Relaxed structures: Hg5Se4Te

Films of Hg5Se4Te with (100) faces were cut to different thicknesses. Each has the bulk's composition, and bare surfaces. Indices refer to the conventional cell of the ordered crystal (I-4m2). On the cubic axes of the simpler crystal in which Se and Te aren't told apart, (100) is of the type {110}. The in-plane lattice was held at the bulk's, and all atoms relaxed.

The (100) surface of Hg5Se4Te (I-4m2), 4.4 Å film, relaxed in r2SCAN (VASP):
20
Lattice="31.1334 0 0 0 4.4497 0 0 0 15.2068" pbc="T T F"
Te 7.983 0 6.077
Se 1.78 0 6.344
Se 14.229 0 6.317
Se 20.447 0 6.294
Se 26.719 0 6.292
Hg 9.211 2.225 7.2
Hg 15.327 2.225 7.232
Hg 27.81 2.225 7.216
Hg 2.866 2.225 7.278
Hg 21.512 2.225 7.275
Hg 5.946 0 7.932
Hg 18.432 0 7.929
Hg 12.244 0 7.991
Hg 24.778 0 8.007
Hg 30.893 0 7.975
Se 4.881 2.225 8.913
Se 11.152 2.225 8.914
Se 17.346 2.225 8.862
Se 29.796 2.225 8.89
Te 23.55 2.225 9.13

The (100) surface of Hg5Se4Te (I-4m2), 6.6 Å film, relaxed in r2SCAN (VASP):
30
Lattice="31.1334 0 0 0 4.4497 0 0 0 17.4136" pbc="T T F"
Te 7.755 0 6.179
Se 1.604 0 6.338
Se 14.018 0 6.337
Se 20.069 0 6.327
Se 26.634 0 6.367
Hg 21.336 2.225 6.927
Hg 2.842 2.225 6.973
Hg 9.186 2.225 6.966
Hg 15.255 2.225 6.966
Hg 27.876 2.225 6.983
Hg 0.377 0 8.707
Hg 6.497 0 8.707
Hg 12.791 0 8.707
Hg 18.875 0 8.707
Hg 25.327 0 8.707
Se 4.839 2.225 8.707
Se 11.161 2.225 8.707
Se 17.249 2.225 8.707
Te 23.5 2.225 8.707
Se 29.885 2.225 8.707
Hg 2.842 2.225 10.441
Hg 9.186 2.225 10.448
Hg 15.255 2.225 10.448
Hg 27.876 2.225 10.431
Hg 21.336 2.225 10.486
Se 26.634 0 11.047
Se 1.604 0 11.076
Se 14.018 0 11.076
Se 20.069 0 11.087
Te 7.755 0 11.234

The (100) surface of Hg5Se4Te (I-4m2), 8.8 Å film, relaxed in r2SCAN (VASP):
40
Lattice="31.1334 0 0 0 4.4497 0 0 0 19.6204" pbc="T T F"
Se 26.829 0 6.111
Te 7.97 0 6.219
Se 20.137 0 6.188
Se 1.772 0 6.279
Se 14.116 0 6.417
Hg 21.319 2.225 7.006
Hg 27.894 2.225 7.057
Hg 2.852 2.225 7.206
Hg 9.215 2.225 7.343
Hg 15.24 2.225 7.283
Hg 24.949 0 7.899
Hg 0.003 0 8.196
Hg 6.102 0 8.245
Hg 18.543 0 8.248
Hg 12.411 0 8.395
Te 23.478 2.225 8.726
Se 29.8 2.225 8.832
Se 4.781 2.225 8.966
Se 17.246 2.225 8.96
Se 11.111 2.225 9.115
Se 26.677 0 10.505
Se 1.679 0 10.66
Se 20.348 0 10.654
Se 14.233 0 10.788
Te 7.911 0 10.894
Hg 27.978 2.225 11.225
Hg 2.976 2.225 11.373
Hg 15.569 2.225 11.425
Hg 21.669 2.225 11.375
Hg 9.383 2.225 11.722
Hg 24.782 0 12.278
Hg 30.807 0 12.337
Hg 18.419 0 12.414
Hg 5.752 0 12.614
Hg 12.327 0 12.563
Se 29.683 2.225 13.203
Se 17.339 2.225 13.341
Se 4.57 2.225 13.432
Te 23.537 2.225 13.401
Se 11.262 2.225 13.509
